Relaxed structures: MgF2

Hydrostatic pressure was applied to MgF2. The atoms and the lattice relaxed at each pressure.

MgF2 (P42/mnm), relaxed in PBE (SIESTA):
{"group": "P4_2/mnm", "cell": {"a": 4.719, "c": 3.134}, "sites": [["F", "4f", 0.1956, 0.8044, 0.5], ["Mg", "2a", 0, 0, 0]]}

MgF2 (P42/mnm), at 2 GPa, relaxed in PBEsol (Quantum ESPRESSO):
{"group": "P4_2/mnm", "cell": {"a": 4.603, "c": 3.046}, "sites": [["F", "4f", 0.197, 0.803, 0.5], ["Mg", "2a", 0, 0, 0]]}

MgF2 (P42/mnm), at 2 GPa, relaxed in PBE+D3(BJ) (GPAW):
{"group": "P4_2/mnm", "cell": {"a": 4.612, "c": 3.053}, "sites": [["F", "4f", 0.1974, 0.8026, 0.5], ["Mg", "2a", 0, 0, 0]]}

MgF2 (P42/mnm), at 2 GPa, relaxed in PBE (SIESTA):
{"group": "P4_2/mnm", "cell": {"a": 4.68, "c": 3.115}, "sites": [["F", "4f", 0.1961, 0.8039, 0.5], ["Mg", "2a", 0, 0, 0]]}

MgF2 (P42/mnm), at 4 GPa, relaxed in PBEsol (Quantum ESPRESSO):
{"group": "P4_2/mnm", "cell": {"a": 4.573, "c": 3.031}, "sites": [["F", "4f", 0.1973, 0.8027, 0.5], ["Mg", "2a", 0, 0, 0]]}

MgF2 (P42/mnm), at 4 GPa, relaxed in PBE+D3(BJ) (GPAW):
{"group": "P4_2/mnm", "cell": {"a": 4.583, "c": 3.038}, "sites": [["F", "4f", 0.1976, 0.8024, 0.5], ["Mg", "2a", 0, 0, 0]]}

MgF2 (P42/mnm), at 4 GPa, relaxed in PBE (SIESTA):
{"group": "P4_2/mnm", "cell": {"a": 4.645, "c": 3.103}, "sites": [["F", "4f", 0.1964, 0.8036, 0.5], ["Mg", "2a", 0, 0, 0]]}

MgF2 (P42/mnm), at 6 GPa, relaxed in PBEsol (Quantum ESPRESSO):
{"group": "P4_2/mnm", "cell": {"a": 4.546, "c": 3.017}, "sites": [["F", "4f", 0.1975, 0.8025, 0.5], ["Mg", "2a", 0, 0, 0]]}

MgF2 (P42/mnm), at 6 GPa, relaxed in PBE+D3(BJ) (GPAW):
{"group": "P4_2/mnm", "cell": {"a": 4.557, "c": 3.023}, "sites": [["F", "4f", 0.1978, 0.8022, 0.5], ["Mg", "2a", 0, 0, 0]]}

MgF2 (P42/mnm), at 6 GPa, relaxed in PBE (SIESTA):
{"group": "P4_2/mnm", "cell": {"a": 4.616, "c": 3.085}, "sites": [["F", "4f", 0.1966, 0.8034, 0.5], ["Mg", "2a", 0, 0, 0]]}
